Relaxed structures: Fe2PtNi9

In Fe2PtNi9, every Fe atom was replaced by Mn or Co. Each began in the structure of Fe2PtNi9, and the atoms and the lattice relaxed within its symmetry.

Fe2PtNi9 (P4/mmm), spin-polarized, relaxed in SCAN (VASP):
{"group": "P4/mmm", "cell": {"a": 3.531, "c": 10.574}, "sites": [["Fe", "2g", 0, 0, 0.3355], ["Ni", "1c", 0.5, 0.5, 0], ["Ni", "2e", 0, 0.5, 0.5], ["Ni", "2h", 0.5, 0.5, 0.3367], ["Ni", "4i", 0, 0.5, 0.1743], ["Pt", "1a", 0, 0, 0]]}

Mn2PtNi9 (P4/mmm), spin-polarized, relaxed in SCAN (VASP):
{"group": "P4/mmm", "cell": {"a": 3.549, "c": 10.688}, "sites": [["Mn", "2g", 0, 0, 0.3368], ["Ni", "1c", 0.5, 0.5, 0], ["Ni", "2e", 0, 0.5, 0.5], ["Ni", "2h", 0.5, 0.5, 0.3348], ["Ni", "4i", 0, 0.5, 0.1701], ["Pt", "1a", 0, 0, 0]]}

Co2PtNi9 (P4/mmm), spin-polarized, relaxed in SCAN (VASP):
{"group": "P4/mmm", "cell": {"a": 3.563, "c": 10.268}, "sites": [["Co", "2g", 0, 0, 0.3379], ["Ni", "1c", 0.5, 0.5, 0], ["Ni", "2e", 0, 0.5, 0.5], ["Ni", "2h", 0.5, 0.5, 0.3385], ["Ni", "4i", 0, 0.5, 0.177], ["Pt", "1a", 0, 0, 0]]}
